Relaxed structures: InGa2Sb3

Films of InGa2Sb3 with (100) faces were cut to different thicknesses. Each has the bulk's composition, and bare surfaces. Indices refer to the conventional cell of the ordered crystal (I-4m2). On the cubic axes of the simpler crystal in which Ga and In aren't told apart, (100) is of the type {110}. The in-plane lattice was held at the bulk's, and all atoms relaxed.

The (100) surface of InGa2Sb3 (I-4m2), 4.4 Å film, relaxed in r2SCAN (VASP):
12
Lattice="4.435 0 0 0 18.8586 0 0 0 15.2103" pbc="T T F"
Sb 0 7.928 5.793
Sb 0 1.808 6.411
Sb 0 14.555 6.435
In 2.218 9.14 6.973
Ga 2.218 2.929 7.371
Ga 0 6.071 7.631
Ga 2.218 15.501 7.579
Ga 0 12.358 7.84
In 0 18.569 8.238
Sb 2.218 5.126 8.776
Sb 2.218 11.238 8.8
Sb 2.218 17.357 9.417

The (100) surface of InGa2Sb3 (I-4m2), 4.4 Å film, relaxed in PBEsol (VASP):
12
Lattice="4.4207 0 0 0 18.7525 0 0 0 15.2103" pbc="T T F"
Sb 0 7.891 5.784
Sb 0 1.794 6.402
Sb 0 14.479 6.432
In 2.21 9.083 6.979
Ga 2.21 2.909 7.369
Ga 0 6.037 7.624
Ga 2.21 15.414 7.586
Ga 0 12.285 7.842
In 0 18.459 8.231
Sb 2.21 5.103 8.778
Sb 2.21 11.17 8.809
Sb 2.21 17.267 9.427

The (100) surface of InGa2Sb3 (I-4m2), 6.6 Å film, relaxed in r2SCAN (VASP):
18
Lattice="4.435 0 0 0 18.8586 0 0 0 17.4207" pbc="T T F"
Sb 0 1.704 6.167
Sb 0 7.622 6.239
Sb 0 14.122 6.288
Ga 2.218 2.97 6.929
In 2.218 9.177 6.888
Ga 2.218 15.437 6.958
In 0 0.356 8.71
Sb 2.218 4.941 8.71
Ga 0 6.516 8.71
Sb 2.218 11.352 8.71
Ga 0 12.92 8.71
Sb 2.218 17.434 8.71
Ga 2.218 2.97 10.491
In 2.218 9.177 10.533
Ga 2.218 15.437 10.463
Sb 0 14.122 11.133
Sb 0 7.622 11.182
Sb 0 1.704 11.253

The (100) surface of InGa2Sb3 (I-4m2), 6.6 Å film, relaxed in PBEsol (VASP):
18
Lattice="4.4207 0 0 0 18.7525 0 0 0 17.4207" pbc="T T F"
Sb 0 1.681 6.168
Sb 0 7.572 6.242
Sb 0 14.039 6.291
Ga 2.21 2.941 6.944
In 2.21 9.116 6.915
Ga 2.21 15.348 6.981
In 0 0.378 8.71
Sb 2.21 4.921 8.71
Ga 0 6.495 8.71
Sb 2.21 11.3 8.71
Ga 0 12.867 8.71
Sb 2.21 17.355 8.71
Ga 2.21 15.348 10.44
Ga 2.21 2.941 10.477
In 2.21 9.116 10.506
Sb 0 14.039 11.13
Sb 0 7.572 11.178
Sb 0 1.681 11.253

The (100) surface of InGa2Sb3 (I-4m2), 8.8 Å film, relaxed in r2SCAN (VASP):
24
Lattice="4.435 0 0 0 18.8586 0 0 0 19.631" pbc="T T F"
Sb 0 1.754 6.158
Sb 0 7.512 6.229
Sb 0 14.2 6.202
In 2.218 9.014 7.001
Ga 2.218 15.423 7.03
Ga 2.218 2.926 7.062
Ga 0 12.796 8.483
In 0 0.25 8.582
Ga 0 6.358 8.642
Sb 2.218 11.278 8.653
Sb 2.218 17.373 8.799
Sb 2.218 4.838 8.886
Sb 0 14.268 10.745
Sb 0 7.943 10.832
Sb 0 1.849 10.978
In 2.218 9.68 11.049
Ga 2.218 15.788 10.989
Ga 2.218 3.367 11.148
Ga 0 5.994 12.601
Ga 0 12.356 12.569
In 0 18.443 12.63
Sb 2.218 4.77 13.429
Sb 2.218 16.942 13.402
Sb 2.218 11.183 13.473

The (100) surface of InGa2Sb3 (I-4m2), 8.8 Å film, relaxed in PBEsol (VASP):
24
Lattice="4.4207 0 0 0 18.7525 0 0 0 19.631" pbc="T T F"
Sb 0 1.747 6.165
Sb 0 7.462 6.241
Sb 0 14.12 6.2
In 2.21 8.946 7.046
Ga 2.21 2.904 7.092
Ga 2.21 15.329 7.052
Ga 0 12.727 8.475
In 0 0.261 8.583
Ga 0 6.324 8.651
Sb 2.21 11.219 8.665
Sb 2.21 17.285 8.807
Sb 2.21 4.814 8.908
Sb 0 14.191 10.723
Sb 0 7.909 10.824
Sb 0 1.843 10.966
In 2.21 9.637 11.048
Ga 2.21 15.7 10.98
Ga 2.21 3.35 11.156
Ga 0 12.28 12.539
Ga 0 5.953 12.579
In 0 18.322 12.585
Sb 2.21 4.744 13.431
Sb 2.21 16.838 13.39
Sb 2.21 11.123 13.466
